Relaxed structures: Ta6O

Biaxial strain was applied to Ta6O in the (001) plane. Positive strain is tensile. The atoms and the rest of the lattice relaxed, so that the only stress is the imposed one.

Ta6O (C2/m), -1% biaxial strain in the (001) plane, relaxed in PBEsol (VASP):
{"group": "C2/m", "cell": {"a": 4.801, "b": 9.495, "c": 4.894, "beta": 95.95}, "sites": [["O", "2a", 0, 0, 0], ["Ta", "4i", 0.2132, 0.5, 0.2829], ["Ta", "8j", 0.239, 0.1676, 0.2452]]}

Ta6O (C2/m), -2% biaxial strain in the (001) plane, relaxed in PBEsol (VASP):
{"group": "C2/m", "cell": {"a": 4.752, "b": 9.399, "c": 4.945, "beta": 95.9}, "sites": [["O", "2a", 0, 0, 0], ["Ta", "4i", 0.2137, 0.5, 0.2834], ["Ta", "8j", 0.2383, 0.1678, 0.2451]]}

Ta6O (C2/m), -3% biaxial strain in the (001) plane, relaxed in PBEsol (VASP):
{"group": "C2/m", "cell": {"a": 4.704, "b": 9.303, "c": 4.996, "beta": 95.89}, "sites": [["O", "2a", 0, 0, 0], ["Ta", "4i", 0.2142, 0.5, 0.284], ["Ta", "8j", 0.2376, 0.1679, 0.2452]]}

Ta6O (C2/m), -3% biaxial strain in the (001) plane, other dimensions held, relaxed in PBEsol (VASP):
{"group": "C2/m", "cell": {"a": 4.704, "b": 9.303, "c": 4.843, "beta": 95.84}, "sites": [["O", "2a", 0, 0, 0], ["Ta", "4i", 0.2125, 0.5, 0.2839], ["Ta", "8j", 0.2384, 0.1681, 0.245]]}
